Relaxed structures: Ga5NP3As

Films of Ga5NP3As with (100) faces were cut to different thicknesses. Each has the bulk's composition, and bare surfaces. Indices refer to the conventional cell of the ordered crystal (Imm2). On the tetragonal axes of the simpler crystal in which P and As aren't told apart, (100) is of the type {100}. The in-plane lattice was held at the bulk's, and all atoms relaxed.

Ga5NP3As (Imm2), relaxed in r2SCAN+D4:
{"group": "Imm2", "cell": {"a": 3.752, "b": 3.752, "c": 26.155}, "sites": [["As", "2a", 0, 0, 0.7464], ["Ga", "2b", 0, 0.5, 0.0136], ["Ga", "2b", 0, 0.5, 0.1897], ["Ga", "2b", 0, 0.5, 0.4088], ["Ga", "2b", 0, 0.5, 0.5849], ["Ga", "2b", 0, 0.5, 0.803], ["N", "2a", 0, 0, 0.5493], ["P", "2a", 0, 0, 0.1374], ["P", "2a", 0, 0, 0.3558], ["P", "2a", 0, 0, 0.9612]]}

The (100) surface of Ga5NP3As (Imm2), 3.8 Å film, relaxed in r2SCAN:
20
Lattice="3.7663 0 0 0 26.2701 0 0 0 14.88" pbc="T T F"
P 0 14.484 4.377
Ga 1.883 13.261 4.807
N 1.883 11.443 5.111
Ga 0 10.712 5.222
P 0 8.445 5.469
As 0 20.154 6.029
Ga 0 15.904 6.154
Ga 1.883 18.805 6.57
Ga 1.883 8.08 6.715
P 1.883 16.63 7.242
P 0 3.495 7.638
Ga 0 21.215 8.165
Ga 0 5.67 8.31
Ga 1.883 2.769 8.726
As 1.883 7.019 8.851
P 1.883 21.58 9.411
Ga 1.883 23.847 9.658
N 0 24.578 9.769
Ga 0 0.126 10.073
P 1.883 1.349 10.503

The (100) surface of Ga5NP3As (Imm2), 3.8 Å film, relaxed in PBEsol:
20
Lattice="3.7602 0 0 0 26.206 0 0 0 14.88" pbc="T T F"
P 0 14.473 4.365
Ga 1.88 13.253 4.84
N 1.88 11.439 5.181
Ga 0 10.706 5.286
P 0 8.427 5.472
As 0 20.078 6.021
Ga 0 15.858 6.176
Ga 1.88 18.732 6.603
Ga 1.88 8.058 6.731
P 1.88 16.558 7.298
P 0 3.455 7.582
Ga 0 21.161 8.149
Ga 0 5.629 8.277
Ga 1.88 2.755 8.704
As 1.88 6.975 8.859
P 1.88 21.53 9.408
Ga 1.88 23.809 9.594
N 0 24.542 9.699
Ga 0 0.15 10.04
P 1.88 1.37 10.515

The (100) surface of Ga5NP3As (Imm2), 3.8 Å film, relaxed in r2SCAN+D4:
20
Lattice="3.7525 0 0 0 26.1549 0 0 0 14.88" pbc="T T F"
P 0 14.432 4.366
Ga 1.876 13.208 4.808
N 1.876 11.394 5.13
Ga 0 10.661 5.239
P 0 8.393 5.469
As 0 20.073 6.013
Ga 0 15.835 6.155
Ga 1.876 18.723 6.562
Ga 1.876 8.037 6.723
P 1.876 16.556 7.254
P 0 3.479 7.626
Ga 0 21.114 8.157
Ga 0 5.646 8.318
Ga 1.876 2.758 8.725
As 1.876 6.995 8.867
P 1.876 21.471 9.411
Ga 1.876 23.739 9.641
N 0 24.472 9.75
Ga 0 0.131 10.072
P 1.876 1.355 10.514

The (100) surface of Ga5NP3As (Imm2), 5.6 Å film, relaxed in r2SCAN:
30
Lattice="3.7663 0 0 0 26.2701 0 0 0 16.7601" pbc="T T F"
As 0 19.731 6.136
P 0 3.93 6.244
P 0 9.617 6.238
P 0 14.115 6.271
N 0 24.801 6.734
Ga 1.883 2.73 6.79
Ga 1.883 8.415 6.763
Ga 1.883 18.449 6.784
Ga 1.883 24.08 6.804
Ga 1.883 12.974 6.913
P 1.883 1 8.38
Ga 0 5.043 8.38
As 1.883 6.581 8.38
Ga 0 10.712 8.38
N 1.883 11.696 8.38
Ga 0 15.302 8.38
P 1.883 16.73 8.38
Ga 0 20.869 8.38
P 1.883 22.279 8.38
Ga 0 25.855 8.38
Ga 1.883 12.974 9.847
Ga 1.883 2.73 9.97
Ga 1.883 8.415 9.997
Ga 1.883 18.449 9.976
Ga 1.883 24.08 9.956
N 0 24.801 10.026
P 0 3.93 10.516
P 0 9.617 10.522
P 0 14.115 10.489
As 0 19.731 10.624

The (100) surface of Ga5NP3As (Imm2), 5.6 Å film, relaxed in PBEsol:
30
Lattice="3.7602 0 0 0 26.206 0 0 0 16.7601" pbc="T T F"
As 0 19.693 6.127
P 0 3.927 6.235
P 0 9.624 6.228
P 0 14.087 6.255
N 0 24.75 6.721
Ga 1.88 2.739 6.812
Ga 1.88 8.422 6.798
Ga 1.88 18.389 6.803
Ga 1.88 24.036 6.81
Ga 1.88 12.93 6.916
P 1.88 0.991 8.38
Ga 0 4.993 8.38
As 1.88 6.559 8.38
Ga 0 10.666 8.38
N 1.88 11.662 8.38
Ga 0 15.208 8.38
P 1.88 16.666 8.38
Ga 0 20.796 8.38
P 1.88 22.218 8.38
Ga 0 25.79 8.38
Ga 1.88 12.93 9.845
Ga 1.88 2.739 9.948
Ga 1.88 8.422 9.962
Ga 1.88 18.389 9.957
Ga 1.88 24.036 9.95
N 0 24.75 10.039
P 0 3.927 10.525
P 0 9.624 10.532
P 0 14.087 10.505
As 0 19.693 10.633

The (100) surface of Ga5NP3As (Imm2), 5.6 Å film, relaxed in r2SCAN+D4:
30
Lattice="3.7525 0 0 0 26.1549 0 0 0 16.7601" pbc="T T F"
As 0 19.649 6.134
P 0 3.92 6.242
P 0 9.582 6.235
P 0 14.056 6.269
N 0 24.691 6.731
Ga 1.876 2.718 6.788
Ga 1.876 8.379 6.761
Ga 1.876 18.365 6.783
Ga 1.876 23.971 6.801
Ga 1.876 12.914 6.912
P 1.876 0.997 8.38
Ga 0 5.02 8.38
As 1.876 6.555 8.38
Ga 0 10.663 8.38
N 1.876 11.642 8.38
Ga 0 15.23 8.38
P 1.876 16.655 8.38
Ga 0 20.771 8.38
P 1.876 22.179 8.38
Ga 0 25.739 8.38
Ga 1.876 12.914 9.848
Ga 1.876 2.718 9.972
Ga 1.876 8.379 9.999
Ga 1.876 18.365 9.977
Ga 1.876 23.971 9.959
N 0 24.691 10.029
P 0 3.92 10.518
P 0 9.582 10.525
P 0 14.056 10.491
As 0 19.649 10.627

The (100) surface of Ga5NP3As (Imm2), 7.5 Å film, relaxed in r2SCAN:
40
Lattice="3.7663 0 0 0 26.2701 0 0 0 18.6401" pbc="T T F"
As 0 19.555 5.895
P 0 4.072 6.153
Ga 1.883 24.199 6.511
N 0 24.852 6.493
P 0 9.753 6.613
P 0 13.923 6.566
Ga 1.883 2.882 6.723
Ga 1.883 18.41 6.778
Ga 1.883 8.54 7.126
Ga 1.883 12.907 7.428
Ga 0 20.978 7.91
P 1.883 22.362 7.957
Ga 0 25.952 8.067
P 1.883 1.077 8.158
Ga 0 5.132 8.266
Ga 0 15.415 8.382
As 1.883 6.614 8.55
P 1.883 16.818 8.458
Ga 0 10.702 8.784
N 1.883 11.693 8.908
N 0 24.828 9.732
Ga 1.883 23.837 9.856
As 0 19.749 10.09
P 0 3.683 10.182
Ga 1.883 2.28 10.258
Ga 1.883 18.267 10.374
P 0 14.212 10.482
Ga 1.883 12.817 10.573
Ga 1.883 7.843 10.73
P 0 9.227 10.683
Ga 0 26.042 11.212
Ga 0 21.675 11.514
Ga 0 5.275 11.863
Ga 0 16.017 11.918
P 1.883 22.888 12.027
P 1.883 0.788 12.074
Ga 0 11.064 12.129
N 1.883 11.717 12.147
P 1.883 17.207 12.487
As 1.883 6.42 12.745

The (100) surface of Ga5NP3As (Imm2), 7.5 Å film, relaxed in PBEsol:
40
Lattice="3.7602 0 0 0 26.206 0 0 0 18.6401" pbc="T T F"
As 0 19.504 5.881
P 0 4.076 6.139
Ga 1.88 24.144 6.513
N 0 24.804 6.475
P 0 9.758 6.622
P 0 13.879 6.555
Ga 1.88 2.886 6.737
Ga 1.88 18.368 6.798
Ga 1.88 8.538 7.153
Ga 1.88 12.869 7.442
Ga 0 20.911 7.902
P 1.88 22.297 7.947
Ga 0 25.889 8.059
P 1.88 1.074 8.164
Ga 0 5.11 8.262
Ga 0 15.363 8.378
P 1.88 16.767 8.47
As 1.88 6.595 8.559
Ga 0 10.674 8.806
N 1.88 11.657 8.926
N 0 24.76 9.714
Ga 1.88 23.777 9.834
As 0 19.698 10.081
P 0 3.664 10.17
Ga 1.88 2.26 10.262
Ga 1.88 18.213 10.378
P 0 14.177 10.476
Ga 1.88 12.786 10.581
Ga 1.88 7.808 10.738
P 0 9.194 10.693
Ga 0 25.972 11.198
Ga 0 21.641 11.487
Ga 0 5.265 11.842
Ga 0 15.989 11.903
P 1.88 22.861 12.018
P 1.88 0.776 12.085
Ga 0 11.041 12.127
N 1.88 11.701 12.165
P 1.88 17.179 12.501
As 1.88 6.401 12.759

The (100) surface of Ga5NP3As (Imm2), 7.5 Å film, relaxed in r2SCAN+D4:
40
Lattice="3.7525 0 0 0 26.1549 0 0 0 18.6401" pbc="T T F"
As 0 19.476 5.898
P 0 4.055 6.149
Ga 1.876 24.092 6.517
N 0 24.745 6.496
P 0 9.715 6.605
P 0 13.866 6.558
Ga 1.876 2.866 6.727
Ga 1.876 18.332 6.784
Ga 1.876 8.502 7.123
Ga 1.876 12.85 7.423
Ga 0 20.883 7.918
P 1.876 22.265 7.969
Ga 0 25.836 8.076
P 1.876 1.072 8.169
Ga 0 5.105 8.263
Ga 0 15.345 8.378
As 1.876 6.584 8.549
P 1.876 16.745 8.463
Ga 0 10.653 8.778
N 1.876 11.639 8.903
N 0 24.716 9.737
Ga 1.876 23.73 9.862
As 0 19.662 10.091
P 0 3.668 10.177
Ga 1.876 2.268 10.262
Ga 1.876 18.183 10.377
P 0 14.149 10.471
Ga 1.876 12.758 10.565
Ga 1.876 7.805 10.722
P 0 9.187 10.672
Ga 0 25.928 11.217
Ga 0 21.579 11.517
Ga 0 5.254 11.856
Ga 0 15.943 11.913
P 1.876 22.793 12.035
P 1.876 0.788 12.082
Ga 0 11.015 12.123
N 1.876 11.667 12.144
P 1.876 17.133 12.491
As 1.876 6.399 12.743
